Relaxed structures: LiK2BiCl6

In LiK2BiCl6, every Cl atom was replaced by F, Br or I. Each began in the structure of LiK2BiCl6, and the atoms and the lattice relaxed within its symmetry.

LiK2BiCl6 (R3), relaxed in PBEsol (our DFT code):
{"group": "R3", "cell": {"a": 7.298, "c": 17.712}, "sites": [["Bi", "3a", 0, 0, 0.4989], ["Cl", "9b", 0.0009, 0.5799, 0.7426], ["Cl", "9b", 0.0961, 0.3475, 0.581], ["K", "3a", 0, 0, 0.2656], ["K", "3a", 0, 0, 0.7714], ["Li", "3a", 0, 0, 0.0015]]}

LiK2BiCl6 (R3), relaxed in rMS-RPBEl (VASP):
{"group": "R3", "cell": {"a": 7.578, "c": 18.809}, "sites": [["Bi", "3a", 0, 0, 0.4977], ["Cl", "9b", 0.0008, 0.4287, 0.2434], ["Cl", "9b", 0.0938, 0.7588, 0.0762], ["K", "3a", 0, 0, 0.2692], ["K", "3a", 0, 0, 0.7711], ["Li", "3a", 0, 0, 0.0114]]}

LiK2BiCl6 (R3), relaxed in HSE06 (our DFT code):
{"group": "R3", "cell": {"a": 7.379, "c": 18.064}, "sites": [["Bi", "3a", 0, 0, 0.4985], ["Cl", "9b", 0.0894, 0.7554, 0.0764], ["Cl", "9b", 0.0956, 0.343, 0.5798], ["K", "3a", 0, 0, 0.2663], ["K", "3a", 0, 0, 0.7713], ["Li", "3a", 0, 0, 0.0035]]}

LiK2BiCl6 (R3), relaxed in HISS (our DFT code):
{"group": "R3", "cell": {"a": 7.338, "c": 17.895}, "sites": [["Bi", "3a", 0, 0, 0.4987], ["Cl", "9b", 0.0902, 0.7565, 0.0767], ["Cl", "9b", 0.0969, 0.3443, 0.5805], ["K", "3a", 0, 0, 0.2651], ["K", "3a", 0, 0, 0.7708], ["Li", "3a", 0, 0, 0.0018]]}

LiK2BiCl6 (R3), relaxed in WC (SIESTA):
{"group": "R3", "cell": {"a": 7.358, "c": 17.73}, "sites": [["Bi", "3a", 0, 0, 0.4997], ["Cl", "9b", 0.0852, 0.7504, 0.0751], ["Cl", "9b", 0.0953, 0.3503, 0.5811], ["K", "3a", 0, 0, 0.2661], ["K", "3a", 0, 0, 0.7721], ["Li", "3a", 0, 0, 0.0016]]}

LiK2BiF6 (R-3), relaxed in r2SCAN (our DFT code):
{"group": "R-3", "cell": {"a": 6.078, "c": 14.487}, "sites": [["Bi", "3b", 0, 0, 0.5], ["F", "18f", 0.0168, 0.5666, 0.7472], ["K", "6c", 0, 0, 0.2452], ["Li", "3a", 0, 0, 0]]}

LiK2BiF6 (R-3), relaxed in HSE06 (our DFT code):
{"group": "R-3", "cell": {"a": 6.127, "c": 14.69}, "sites": [["Bi", "3b", 0, 0, 0.5], ["F", "18f", 0.0128, 0.5655, 0.748], ["K", "6c", 0, 0, 0.2454], ["Li", "3a", 0, 0, 0]]}

LiK2BiF6 (R-3), relaxed in HISS (our DFT code):
{"group": "R-3", "cell": {"a": 6.104, "c": 14.601}, "sites": [["Bi", "3b", 0, 0, 0.5], ["F", "18f", 0.0134, 0.5669, 0.748], ["K", "6c", 0, 0, 0.2447], ["Li", "3a", 0, 0, 0]]}

LiK2BiF6 (R-3), relaxed in WC (SIESTA):
{"group": "R-3", "cell": {"a": 6.124, "c": 14.494}, "sites": [["Bi", "3b", 0, 0, 0.5], ["F", "18f", 0.0181, 0.5768, 0.7479], ["K", "6c", 0, 0, 0.2419], ["Li", "3a", 0, 0, 0]]}

LiK2BiBr6 (R3), relaxed in r2SCAN (our DFT code):
{"group": "R3", "cell": {"a": 7.774, "c": 18.972}, "sites": [["Bi", "3a", 0, 0, 0.4976], ["Br", "9b", 0.082, 0.7471, 0.0749], ["Br", "9b", 0.0892, 0.3428, 0.5793], ["K", "3a", 0, 0, 0.2695], ["K", "3a", 0, 0, 0.775], ["Li", "3a", 0, 0, 0.0034]]}

LiK2BiBr6 (R3), relaxed in HISS (our DFT code):
{"group": "R3", "cell": {"a": 7.742, "c": 19.079}, "sites": [["Bi", "3a", 0, 0, 0.5025], ["Br", "9b", 0.0025, 0.5846, 0.2587], ["Br", "9b", 0.0078, 0.4244, 0.7549], ["K", "3a", 0, 0, 0.2245], ["K", "3a", 0, 0, 0.7289], ["Li", "3a", 0, 0, 0.9949]]}

LiK2BiBr6 (R3), relaxed in WC (SIESTA):
{"group": "R3", "cell": {"a": 7.765, "c": 18.636}, "sites": [["Bi", "3a", 0, 0, 0.4989], ["Br", "9b", 0.0804, 0.7431, 0.074], ["Br", "9b", 0.0902, 0.3479, 0.5808], ["K", "3a", 0, 0, 0.2671], ["K", "3a", 0, 0, 0.7753], ["Li", "3a", 0, 0, 0.0026]]}

LiK2BiI6 (R3), relaxed in PBEsol+D3(BJ) (GPAW):
{"group": "R3", "cell": {"a": 8.178, "c": 19.354}, "sites": [["Bi", "3a", 0, 0, 0.4972], ["I", "9b", 0.0008, 0.5974, 0.7403], ["I", "9b", 0.0805, 0.3445, 0.5817], ["K", "3a", 0, 0, 0.266], ["K", "3a", 0, 0, 0.7778], ["Li", "3a", 0, 0, 0.0012]]}

LiK2BiI6 (R3), relaxed in WC (SIESTA):
{"group": "R3", "cell": {"a": 8.351, "c": 19.998}, "sites": [["Bi", "3a", 0, 0, 0.4973], ["I", "9b", 0.0739, 0.7337, 0.0725], ["I", "9b", 0.0829, 0.3437, 0.5804], ["K", "3a", 0, 0, 0.2695], ["K", "3a", 0, 0, 0.7796], ["Li", "3a", 0, 0, 0.0033]]}

LiK2BiBr6 (R-3), held on the lattice of LiK2BiCl6, relaxed in PBEsol (our DFT code):
{"group": "R-3", "cell": {"a": 7.297, "c": 17.712}, "sites": [["Bi", "3b", 0, 0, 0.5], ["Br", "18f", 0.0155, 0.5946, 0.7451], ["K", "6c", 0, 0, 0.2291], ["Li", "3a", 0, 0, 0]]}

LiK2BiBr6 (R-3), held on the lattice of LiK2BiCl6, relaxed in r2SCAN (our DFT code):
{"group": "R-3", "cell": {"a": 7.369, "c": 17.708}, "sites": [["Bi", "3b", 0, 0, 0.5], ["Br", "18f", 0.0153, 0.5934, 0.7459], ["K", "6c", 0, 0, 0.2342], ["Li", "3a", 0, 0, 0]]}

LiK2BiBr6 (R-3), held on the lattice of LiK2BiCl6, relaxed in HSE06 (our DFT code):
{"group": "R-3", "cell": {"a": 7.379, "c": 18.075}, "sites": [["Bi", "3b", 0, 0, 0.5], ["Br", "18f", 0.0137, 0.5899, 0.7461], ["K", "6c", 0, 0, 0.2322], ["Li", "3a", 0, 0, 0]]}

LiK2BiBr6 (R-3), held on the lattice of LiK2BiCl6, relaxed in HISS (our DFT code):
{"group": "R-3", "cell": {"a": 7.337, "c": 17.912}, "sites": [["Bi", "3b", 0, 0, 0.5], ["Br", "18f", 0.0143, 0.5899, 0.7461], ["K", "6c", 0, 0, 0.2334], ["Li", "3a", 0, 0, 0]]}

LiK2BiBr6 (R-3), held on the lattice of LiK2BiCl6, relaxed in WC (SIESTA):
{"group": "R-3", "cell": {"a": 7.359, "c": 17.719}, "sites": [["Bi", "3b", 0, 0, 0.5], ["Br", "18f", 0.0156, 0.5976, 0.7448], ["K", "6c", 0, 0, 0.2278], ["Li", "3a", 0, 0, 0]]}
